Relaxed structures: Sc2O3

In Sc2O3, one O atom in 18 (4-fold site) was replaced by N or F. All runs used one cell of 30 atoms, in which the atoms and the lattice relaxed.

N substituting for O (4-fold site) in Sc2O3 (P-3m1), 1 in 18, spin-polarized, relaxed in PBEsol (VASP):
{"group": "P31m", "cell": {"a": 5.83, "c": 11.165}, "sites": [["N", "1a", 0, 0, 0.1661], ["O", "1a", 0, 0, 0.6726], ["O", "2b", "1/3", "2/3", 0.1804], ["O", "2b", "1/3", "2/3", 0.6772], ["O", "3c", 0, 0.3376, 0.5003], ["O", "3c", 0, 0.3398, 0.9961], ["O", "3c", 0, 0.669, 0.8221], ["O", "3c", 0, 0.674, 0.3251], ["Sc", "1a", 0, 0, 0.3863], ["Sc", "1a", 0, 0, 0.8763], ["Sc", "2b", "1/3", "2/3", 0.375], ["Sc", "2b", "1/3", "2/3", 0.8752], ["Sc", "3c", 0, 0.6599, 0.1248], ["Sc", "3c", 0, 0.6645, 0.626]]}

F substituting for O (4-fold site) in Sc2O3 (P-3m1), 1 in 18, relaxed in PBEsol (VASP):
{"group": "P31m", "cell": {"a": 5.849, "c": 11.081}, "sites": [["F", "1a", 0, 0, 0.1626], ["O", "1a", 0, 0, 0.6712], ["O", "2b", "1/3", "2/3", 0.1778], ["O", "2b", "1/3", "2/3", 0.678], ["O", "3c", 0, 0.3387, 0.0049], ["O", "3c", 0, 0.3395, 0.4991], ["O", "3c", 0, 0.6686, 0.8264], ["O", "3c", 0, 0.6804, 0.32], ["Sc", "1a", 0, 0, 0.3945], ["Sc", "1a", 0, 0, 0.8732], ["Sc", "2b", "1/3", "2/3", 0.3723], ["Sc", "2b", "1/3", "2/3", 0.8732], ["Sc", "3c", 0, 0.6502, 0.1208], ["Sc", "3c", 0, 0.6625, 0.6274]]}
